Relaxed structures: BaCa2Zn2Ga2

One point defect at a time was put into BaCa2Zn2Ga2: Ga vacancy; O interstitial. The perfect cell has 28 atoms. Its lattice was held, and the atoms relaxed.

BaCa2Zn2Ga2 (R-3m), relaxed in PBEsol:
{"group": "R-3m", "cell": {"a": 4.546, "c": 30.45}, "sites": [["Ba", "3a", 0, 0, 0], ["Ca", "6c", 0, 0, 0.1282], ["Ga", "6c", 0, 0, 0.2528], ["Zn", "6c", 0, 0, 0.4121]]}

BaCa2Zn2Ga2 (R-3m), relaxed in r2SCAN:
{"group": "R-3m", "cell": {"a": 4.593, "c": 30.855}, "sites": [["Ba", "3a", 0, 0, 0], ["Ca", "6c", 0, 0, 0.1281], ["Ga", "6c", 0, 0, 0.2516], ["Zn", "6c", 0, 0, 0.4131]]}

A neutral Ga vacancy in BaCa2Zn2Ga2 (R-3m), 28-atom cell, relaxed in PBEsol:
{"group": "R3m", "cell": {"a": 9.092, "c": 30.45}, "sites": [["Ba", "3a", 0, 0, 0.9978], ["Ba", "9b", 0.0092, 0.5046, 0.9993], ["Ca", "3a", 0, 0, 0.1371], ["Ca", "3a", 0, 0, 0.8787], ["Ca", "9b", 0.1783, 0.3565, 0.2021], ["Ca", "9b", 0.1846, 0.3693, 0.4564], ["Ga", "3a", 0, 0, 0.2461], ["Ga", "9b", 0.0024, 0.5012, 0.2566], ["Ga", "9b", 0.1693, 0.3386, 0.0841], ["Zn", "3a", 0, 0, 0.4203], ["Zn", "3a", 0, 0, 0.5934], ["Zn", "9b", 0.1706, 0.3412, 0.9189], ["Zn", "9b", 0.1836, 0.3672, 0.7425]]}

A neutral Ga vacancy in BaCa2Zn2Ga2 (R-3m), 28-atom cell, relaxed in r2SCAN:
{"group": "R3m", "cell": {"a": 9.186, "c": 30.855}, "sites": [["Ba", "3a", 0, 0, 0.9979], ["Ba", "9b", 0.0077, 0.5039, 0.999], ["Ca", "3a", 0, 0, 0.1379], ["Ca", "3a", 0, 0, 0.8786], ["Ca", "9b", 0.1773, 0.3545, 0.2024], ["Ca", "9b", 0.1835, 0.3671, 0.4566], ["Ga", "3a", 0, 0, 0.2463], ["Ga", "9b", 0.0026, 0.5013, 0.255], ["Ga", "9b", 0.1687, 0.3373, 0.0846], ["Zn", "3a", 0, 0, 0.4207], ["Zn", "3a", 0, 0, 0.5917], ["Zn", "9b", 0.1706, 0.3411, 0.9182], ["Zn", "9b", 0.1847, 0.3694, 0.7443]]}

A neutral O interstitial in BaCa2Zn2Ga2 (R-3m), 28-atom cell, relaxed in PBEsol:
{"group": "R3m", "cell": {"a": 9.092, "c": 30.45}, "sites": [["Ba", "3a", 0, 0, 0.9984], ["Ba", "9b", 0.1819, 0.3637, 0.3314], ["Ca", "3a", 0, 0, 0.1162], ["Ca", "3a", 0, 0, 0.8644], ["Ca", "9b", 0.0339, 0.517, 0.1275], ["Ca", "9b", 0.0661, 0.533, 0.8725], ["Ga", "3a", 0, 0, 0.2856], ["Ga", "3a", 0, 0, 0.7553], ["Ga", "9b", 0.0042, 0.5021, 0.2452], ["Ga", "9b", 0.1686, 0.3371, 0.0708], ["O", "3a", 0, 0, 0.1863], ["Zn", "3a", 0, 0, 0.3889], ["Zn", "3a", 0, 0, 0.5732], ["Zn", "9b", 0.0089, 0.5044, 0.4113], ["Zn", "9b", 0.0151, 0.5076, 0.5944]]}
